Computed properties of CrNi6Zn (P4/mmm)

This crystal was built from MoPd6Zn (P4/mmm) by replacing Pd by Ni, then replacing Mo by Cr.

r2SCAN: meta-GGA DFT (our DFT code), gave the structure
HSE06: hybrid DFT (our DFT code), relaxed for itself
PBEsol: plane-wave DFT (our DFT code), relaxed for itself
PBEsol+SOC: plane-wave DFT (VASP), at the r2SCAN geometry

Computing times, on virtual CPUs of a shared Intel Xeon server
Method | k-points | One run
r2SCAN (our DFT code) | 10×10×5 | 1.8 min on 1 CPU
PBEsol (our DFT code) | 10×10×5 | 1.7 min on 1 CPU
PBEsol+SOC (VASP) | 10×10×5 | not given
r2SCAN+rVV10 (our DFT code) | 10×10×5 | 68 s on 1 CPU
HSE06 (our DFT code) | 8×8×4 | 68 s on 8 CPUs
One run is the wall time to compute the 8-atom cell from scratch, at fixed geometry with those k-points, plus any analysis of its bands, orbitals and charges, which differs between methods.

r2SCAN tends to overstate a metal's moments. HSE06 tends to make a metal's bands too wide and its moments too large, so a GGA is often nearer to measurement. The density of states is a broadened average over interpolated bands, and can be 20% or more from the value at the Fermi level itself. Bulk CrNi6Zn was computed with parallel spins. At its relaxed geometry under PBEsol, the lower of two antiparallel starts ends within 15 meV per magnetic atom, so the true order is left open. That test may not hold for r2SCAN, which finds much larger moments.

The crystal is tetragonal (P4/mmm). Its primitive cell in POSCAR format:
CrNi6Zn
1.0
3.5237 0 0
0 3.5237 0
0 0 7.0229
Zn Cr Ni
1 1 6
Direct
0 0 0.5
0 0 0
0.5 0.5 0
0.5 0.5 0.5
0 0.5 0.2473
0 0.5 0.7527
0.5 0 0.2473
0.5 0 0.7527

At 0 K, r2SCAN finds no imaginary vibration at the zone centre, though HSE06 finds it unstable against strain.

Property | Method and value
Formation energy (eV/atom) | r2SCAN gives −0.051, PBEsol gives −0.108
Spin moment per atom (μB) | r2SCAN gives 0.45, HSE06 gives 0.98, PBEsol gives 0.06, PBEsol+SOC gives 0.08
Volume per atom (Å³) | r2SCAN gives 10.90, PBEsol gives 10.67
Bulk modulus (GPa) | PBEsol gives 219
Density of states at E_F (states/eV per atom) | r2SCAN gives 0.94, HSE06 gives 0.31, PBEsol gives 0.96, PBEsol+SOC gives 1.03
Shear modulus (GPa) | PBEsol gives 103

It has no band gap in r2SCAN, and the states at the Fermi level are mainly Ni d. It has none in HSE06 either.